Crystal record: InGaAl4N6 (Pm)

InGaAl4N6 was built from GaAl2N3 (Pm; itself made from AlN by substitution) by replacing 50% of the Ga by In in an ordered pattern.

Method
The geometry is from PBE (VASP, 520 eV cutoff) under symmetry constraints. Single-point runs followed with the hybrid HSE06@PBE (GPAW) and mBJ (VASP). Values from the machine-learned potential SevenNet-0+D3(BJ) follow a separate relaxation.

Computing times, on virtual CPUs of a shared server
Method | k-points | One run
PBE (VASP) | 5×8×3 | not given
mBJ (VASP) | 5×8×3 | not given
HSE06@PBE (GPAW) | 3×4×2 | 2.6 min on 2 CPUs
SevenNet-0+D3(BJ) | n/a | under 1 s on 1 CPU
One run is the wall time to compute the 12-atom cell from scratch, at fixed geometry with those k-points, plus any analysis of its bands, orbitals and charges, which differs between methods.

Structure
The crystal is monoclinic (Pm). Its primitive cell in POSCAR format:
InGaAl4N6
1.0
0 -5.5532 0.0008
3.2007 0 0
0 0.0145 7.8591
N Al In Ga
6 4 1 1
Direct
0.6399 0 0.0821
0.3282 0 0.4252
0.9985 0 0.7242
0.1978 0.5 0.1049
0.838 0.5 0.4144
0.4998 0.5 0.751
0.3356 0 0.6662
0.499 0.5 0
0.1714 0.5 0.3434
0.8292 0.5 0.6574
0.0019 0 0.9984
0.6606 0 0.3328

Al has 4 N at 1.87 to 1.97 Å; In has 4 N at 2.11 to 2.16 Å; Ga has 4 N at 1.97 to 1.98 Å.

Properties
Property | Method and value
Band gap (eV) | PBE gives 2.01, HSE06@PBE gives 3.21, mBJ gives 2.95
Formation energy (eV/atom) | PBE gives −0.940, SevenNet-0+D3(BJ) gives −1.080
Volume per atom (Å³) | PBE gives 11.64, SevenNet-0+D3(BJ) gives 11.43
Bulk modulus (GPa) | SevenNet-0+D3(BJ) gives 192
Harmonic-mean electron mass (m_e) | PBE gives 0.232, mBJ gives 0.292

In PBE the gap is direct; the valence edge is mainly N p.

Stability
At 0 K, SevenNet-0+D3(BJ) finds no imaginary vibration in a supercell of 24 atoms. Its PBE energy of mixing from GaAl2N3 and InAl2N3 in the Pm structure is +11 meV/atom.